InGaAlAsSb2 (C222)

This crystal was modelled from In2AlAsSb2 (F222; itself made from InSb by substitution) by replacing 50% of the In by Ga in an ordered pattern.

VASP relaxed the cell in r2SCAN, with PBE PAW potentials (Al, Ga_d, As, In_d, Sb), a 450 eV cutoff, Gaussian smearing of 0.1 eV. A copy was also relaxed with PBEsol (VASP) and the machine-learned potential MACE-MPA-0.

Computing times, on virtual CPUs of a shared server
Method | k-points | One run
r2SCAN (VASP) | 10×4×4 | not given
r2SCAN (GPAW) | 10×4×4 | 11 min on 8 CPUs
PBEsol (VASP) | 10×4×4 | not given
r2SCAN+D3(BJ) (VASP) | 10×4×4 | not given
MACE-MPA-0 | n/a | under 1 s on 1 CPU
One run is the wall time to compute the 12-atom cell from scratch, at fixed geometry with those k-points, plus any analysis of its bands, orbitals and charges, which differs between methods.

A machine-learned potential finds that this structure, once disturbed, distorts and gains at least 8 meV per atom. The density of states is a broadened average over interpolated bands, and can be 20% or more from the value at the Fermi level itself.

The crystal is orthorhombic, C222 (No. 21), with a = 7.686 Å, b = 23.226 Å, c = 3.139 Å. Its sites are Al 2c (0, 1/2, 1/2), 2a (0, 0, 0); As 4k (1/4, 3/4, 0.198); Ga 4g (0, 0.3258, 0); In 4h (0, 0.1737, 1/2); Sb 8l (0.256, 0.0800, 0.237).

At 0 K, MACE-MPA-0 finds it unstable, with imaginary vibration in a supercell of 48 atoms (down to 116i cm⁻¹). In r2SCAN it is unstable against its elements.

Method | Formation energy (eV/atom) | Volume per atom (Å³) | Bulk modulus (GPa) | Density of states within 0.4 eV of E_F (states/eV per atom)
r2SCAN | 0.051 | 23.35 | n/a | 0.35
PBEsol | 0.024 | 22.75 | n/a | 0.38
MACE-MPA-0 | 0.038 | 23.91 | 50 | n/a

It has no band gap in r2SCAN.